Relaxed structures: SiC

In strained SiC, one C atom in 16 was replaced by B or N. All runs used one cell of 32 atoms, in which the atoms and the lattice normal to the strained plane relaxed.

B substituting for C in SiC (Imm2), under +2.25% of biaxial strain in the (110) plane, 1 in 16, relaxed in PBE (VASP):
{"group": "Fmm2", "cell": {"a": 12.379, "b": 12.665, "c": 8.956}, "sites": [["B", "4a", 0, 0, 0.4982], ["C", "4a", 0, 0, 0.9995], ["C", "8b", 0.25, 0.25, 0.4994], ["C", "8c", 0, 0.2479, 0.9994], ["C", "8d", 0.2484, 0, 0.9994], ["C", "16e", 0.1258, 0.1259, 0.7513], ["C", "16e", 0.126, 0.126, 0.2476], ["Si", "8c", 0, 0.1242, 0.8757], ["Si", "8c", 0, 0.1281, 0.3731], ["Si", "8d", 0.1243, 0, 0.126], ["Si", "8d", 0.1275, 0, 0.6289], ["Si", "16e", 0.1252, 0.2496, 0.6246], ["Si", "16e", 0.2494, 0.1253, 0.3762]]}

N substituting for C in SiC (Imm2), under +2.25% of biaxial strain in the (110) plane, 1 in 16, relaxed in PBE (VASP):
{"group": "Fmm2", "cell": {"a": 12.26, "b": 12.665, "c": 8.956}, "sites": [["C", "4a", 0, 0, 0.9995], ["C", "8b", 0.25, 0.25, 0.4994], ["C", "8c", 0, 0.2492, 0.4996], ["C", "8d", 0.2485, 0, 0.4988], ["C", "16e", 0.1243, 0.1247, 0.7484], ["C", "16e", 0.1249, 0.1243, 0.2501], ["N", "4a", 0, 0, 0.5007], ["Si", "8c", 0, 0.1256, 0.8751], ["Si", "8c", 0, 0.1282, 0.3725], ["Si", "8d", 0.1259, 0, 0.1262], ["Si", "8d", 0.1269, 0, 0.6284], ["Si", "16e", 0.1246, 0.25, 0.1265], ["Si", "16e", 0.2498, 0.1245, 0.8749]]}
